Relaxed structures: Cd3SSe2

In Cd3SSe2, a fraction x of the Cd atoms was replaced by Zn. Every composition used one cell of 12 atoms with 6 of these sites, and the atoms and the lattice relaxed.

ZnCd5S2Se4 (R3), relaxed in PBEsol (VASP):
{"group": "R3", "cell": {"a": 7.267, "c": 20.451}, "sites": [["Cd", "3a", 0, 0, 0.17], ["Cd", "3a", 0, 0, 0.4966], ["Cd", "9b", 0.0017, 0.3514, 0.3312], ["S", "3a", 0, 0, 0.6209], ["S", "3a", 0, 0, 0.9532], ["Se", "3a", 0, 0, 0.2978], ["Se", "9b", 0.0046, 0.3147, 0.7937], ["Zn", "3a", 0, 0, 0.8388]]}

Zn2CdSSe2 (P1), relaxed in PBEsol (VASP):
12
Lattice="0.0338 4.0199 -6.5912 3.5097 -1.9992 -6.6026 -3.465 -2.0125 -6.5748" pbc="T T T"
S 0.138 0.135 -19.068
Cd 0.039 0.038 -16.557
Zn -1.064 -1.99 -13.183
Cd 2.338 0.033 -13.12
Zn -1.127 1.968 -13.088
S -0.092 -0.015 -12.342
Zn 0.015 -0.028 -9.993
Se 2.285 -0.08 -9.075
Se -1.004 1.993 -9.128
Se -1.166 -1.889 -8.956
Se 0.118 -0.111 -5.7
Zn 0.05 0.003 -3.264

Zn5CdS2Se4 (R3), relaxed in PBEsol (VASP):
{"group": "R3", "cell": {"a": 6.864, "c": 19.585}, "sites": [["Cd", "3a", 0, 0, 0.1615], ["S", "3a", 0, 0, 0.0337], ["S", "3a", 0, 0, 0.374], ["Se", "3a", 0, 0, 0.7103], ["Se", "9b", 0.0041, 0.352, 0.2109], ["Zn", "3a", 0, 0, 0.494], ["Zn", "3a", 0, 0, 0.8347], ["Zn", "9b", 0.008, 0.3353, 0.0024]]}

Zn3SSe2 (R3), relaxed in r2SCAN (VASP):
{"group": "R3", "cell": {"a": 6.814, "c": 19.382}, "sites": [["S", "3a", 0, 0, 0.0402], ["S", "3a", 0, 0, 0.376], ["Se", "3a", 0, 0, 0.7076], ["Se", "9b", 0.0004, 0.3306, 0.2087], ["Zn", "3a", 0, 0, 0.1609], ["Zn", "3a", 0, 0, 0.4974], ["Zn", "3a", 0, 0, 0.8332], ["Zn", "9b", 0.0124, 0.3355, 0.0023]]}

Zn3SSe2 (R3), relaxed in PBEsol (VASP):
{"group": "R3", "cell": {"a": 6.778, "c": 19.292}, "sites": [["S", "3a", 0, 0, 0.0402], ["S", "3a", 0, 0, 0.3762], ["Se", "3a", 0, 0, 0.7074], ["Se", "9b", 0.0003, 0.3305, 0.2088], ["Zn", "3a", 0, 0, 0.1608], ["Zn", "3a", 0, 0, 0.4975], ["Zn", "3a", 0, 0, 0.8329], ["Zn", "9b", 0.013, 0.3355, 0.0023]]}
